Relaxed structures: SnSiC2

In SnSiC2, one Sn atom in 8 (site 1 of 2) was replaced by Sb or Bi. All runs used one cell of 32 atoms, in which the atoms and the lattice relaxed.

Sb substituting for Sn (site 1 of 2) in SnSiC2 (P3m1), 1 in 8, relaxed in PBE (Quantum ESPRESSO):
{"group": "P3m1", "cell": {"a": 6.697, "c": 11.002}, "sites": [["C", "1a", 0, 0, 0.2577], ["C", "1b", "1/3", "2/3", 0.5283], ["C", "1b", "1/3", "2/3", 0.9733], ["C", "1c", "2/3", "1/3", 0.749], ["C", "3d", 0.0006, 0.5003, 0.2527], ["C", "3d", 0.1665, 0.333, 0.7499], ["C", "3d", 0.3316, 0.1658, 0.5277], ["C", "3d", 0.3324, 0.1662, 0.9739], ["Sb", "1a", 0, 0, 0.4523], ["Si", "1b", "1/3", "2/3", 0.6981], ["Si", "1c", "2/3", "1/3", 0.9234], ["Si", "3d", 0.1667, 0.3334, 0.9231], ["Si", "3d", 0.3319, 0.166, 0.6997], ["Sn", "1b", "1/3", "2/3", 0.1739], ["Sn", "3d", 0.0026, 0.5013, 0.4484], ["Sn", "3d", 0.334, 0.167, 0.1753]]}
